Relaxed structures: Mg2Rh3In

Films of Mg2Rh3In were cut with (110) or (101) faces. Each has the bulk's composition, and bare surfaces. Indices refer to the conventional cell of the ordered crystal (P4/mmm). On the cubic axes of the simpler crystal in which Mg and In aren't told apart, (110) is of the type {110} and (101) is of the type {310}. The in-plane lattice was held at the bulk's, and all atoms relaxed.

The (110) surface of Mg2Rh3In (P4/mmm), 8.9 Å film, relaxed in r2SCAN:
24
Lattice="9.3277 0 0 0 4.4405 0 0 0 19.6413" pbc="T T F"
In 4.664 2.22 6.299
Mg 1.539 2.22 6.446
Mg 7.788 2.22 6.446
Rh 3.074 0 6.618
Rh 6.253 0 6.618
Rh 0 0 6.658
In 4.664 0 8.748
Rh 0 2.22 8.669
Rh 3.079 2.22 8.666
Rh 6.249 2.22 8.666
Mg 1.524 0 8.775
Mg 7.804 0 8.775
Mg 1.524 2.22 10.866
In 4.664 2.22 10.894
Mg 7.804 2.22 10.866
Rh 0 0 10.973
Rh 3.079 0 10.975
Rh 6.249 0 10.975
Rh 0 2.22 12.983
Rh 3.074 2.22 13.023
Rh 6.253 2.22 13.023
Mg 1.539 0 13.196
Mg 7.788 0 13.196
In 4.664 0 13.343

The (110) surface of Mg2Rh3In (P4/mmm), 8.9 Å film, relaxed in PBEsol:
24
Lattice="9.2912 0 0 0 4.4267 0 0 0 19.6413" pbc="T T F"
In 4.646 2.213 6.305
Mg 1.536 2.213 6.406
Mg 7.755 2.213 6.406
Rh 3.066 0 6.646
Rh 6.226 0 6.646
Rh 0 0 6.696
Rh 0 2.213 8.634
Rh 3.069 2.213 8.647
Rh 6.222 2.213 8.647
Mg 1.519 0 8.801
In 4.646 0 8.77
Mg 7.772 0 8.801
Mg 1.519 2.213 10.84
Mg 7.772 2.213 10.84
In 4.646 2.213 10.871
Rh 0 0 11.008
Rh 3.069 0 10.994
Rh 6.222 0 10.994
Rh 0 2.213 12.945
Rh 3.066 2.213 12.995
Rh 6.226 2.213 12.995
Mg 1.536 0 13.235
Mg 7.755 0 13.235
In 4.646 0 13.337

The (101) surface of Mg2Rh3In (P4/mmm), 11.9 Å film, relaxed in r2SCAN:
24
Lattice="9.842 0 0 0 3.1399 0 0 0 23.9057" pbc="T T F"
Mg 1.206 0 6.64
Rh 6.591 1.57 6.806
In 4.474 0 7.307
Rh 9.184 1.57 7.569
Rh 2.477 1.57 8.327
Mg 7.386 0 8.706
Rh 5.369 1.57 9.447
Mg 0.451 0 9.475
In 3.379 0 10.411
Rh 8.367 1.57 10.572
Mg 6.352 0 11.436
Rh 1.427 1.57 11.487
Rh 4.403 1.57 12.419
Mg 9.32 0 12.469
Rh 7.305 1.57 13.333
In 2.451 0 13.495
Mg 5.379 0 14.431
Rh 0.461 1.57 14.459
Mg 8.286 0 15.2
Rh 3.352 1.57 15.579
Rh 6.487 1.57 16.336
In 1.356 0 16.599
Rh 9.081 1.57 17.1
Mg 4.623 0 17.265

The (101) surface of Mg2Rh3In (P4/mmm), 11.9 Å film, relaxed in PBEsol:
24
Lattice="9.8043 0 0 0 3.1302 0 0 0 23.9057" pbc="T T F"
Mg 1.198 0 6.636
Rh 6.576 1.565 6.831
In 4.456 0 7.303
Rh 9.144 1.565 7.582
Rh 2.473 1.565 8.335
Mg 7.363 0 8.728
Rh 5.335 1.565 9.437
Mg 0.456 0 9.482
In 3.363 0 10.412
Rh 8.345 1.565 10.589
Mg 6.32 0 11.425
Rh 1.428 1.565 11.493
Rh 4.379 1.565 12.412
Mg 9.292 0 12.481
Rh 7.267 1.565 13.317
In 2.444 0 13.494
Mg 5.351 0 14.423
Rh 0.473 1.565 14.468
Mg 8.249 0 15.177
Rh 3.335 1.565 15.571
Rh 6.468 1.565 16.323
In 1.352 0 16.603
Rh 9.035 1.565 17.075
Mg 4.61 0 17.269
